Computed properties of ZrTaSi (Ima2)

ZrTaSi was built from HfTaSi (Ima2; itself made from Ta2Si by substitution) by replacing Hf by Zr.

Method
The geometry is from PBEsol (our DFT code, 420 eV cutoff) under symmetry constraints. Values from the machine-learned potential MACE-MPA-0 follow a separate relaxation.

Computing times, on virtual CPUs of a shared Intel Xeon (Granite Rapids) server
Method | k-points | One run
PBEsol (our DFT code) | 9×9×9 | 84 s on 1 CPU
r2SCAN (our DFT code) | 9×9×9 | 1.8 min on 1 CPU
MACE-MPA-0 | n/a | under 1 s on 1 CPU
One run is the wall time to compute the 6-atom cell from scratch, at fixed geometry with those k-points, plus any analysis of its bands, orbitals and charges, which differs between methods.

The plasma energy is the unscreened one, from the bands' slopes on the Fermi surface, which was sampled on a fine grid of its own, and not on the k-mesh. It is not the plasmon's energy, which is shifted by transitions between bands. Among metals that have been measured, Drude fits to optical data mostly come within 10% of such values for simple and noble metals. They are up to about 40% lower for transition metals and their compounds, and lower still for strongly correlated ones. The mean over directions is a root mean square. Spin-orbit coupling can matter with Ta: in tests on metals with 5d elements, it lowered the plasma energy by 5% typically and 17% at most. The resistivity is only the part that phonons cause in a perfect, ordered crystal, by the Boltzmann equation with harmonic phonons and no thermal expansion. In tests, half of 39 compounds measured 1.2 to 2 times PBEsol's, in part from their defects. A third measured more, carbides often several times as much, and a few somewhat less. Spin-orbit coupling is left out, and can matter with Ta: in tests with Ta, W, Re, Ir and Pt, leaving it out put the resistivity 4 to 36% low. The mean over directions is the inverse of the mean conductivity, and is near a polycrystal's value.

Properties
Property | PBEsol | MACE-MPA-0
Formation energy (eV/atom) | −0.696 | −0.628
Volume per atom (Å³) | 17.18 | 17.74
Resistivity from phonons at 300 K (mean over directions), in μΩ cm | 26.4 | n/a
Drude plasma energy (mean over directions), in eV | 3.96 | n/a

It has no band gap in PBEsol, and the states at the Fermi level are mainly Ta d and Zr d. Local-orbital vdW-DF2 in the program SIESTA disagrees on the formation energy, giving −0.422 eV/atom.

Stability
At 0 K, PBEsol finds no imaginary vibration in a supercell of 48 atoms.

Structure
The crystal is orthorhombic (Ima2). Its primitive cell in extended XYZ format, in Å:
6
Lattice="-2.5746 3.1651 3.1627 2.5746 -3.1651 3.1627 2.5746 3.1651 -3.1627" pbc="T T T"
Si 2.575 0 1.608
Si 0 0 1.608
Zr -1.287 2.172 2.579
Zr 3.862 0.993 -0.584
Ta 1.287 1.032 3.72
Ta 1.287 2.133 0.557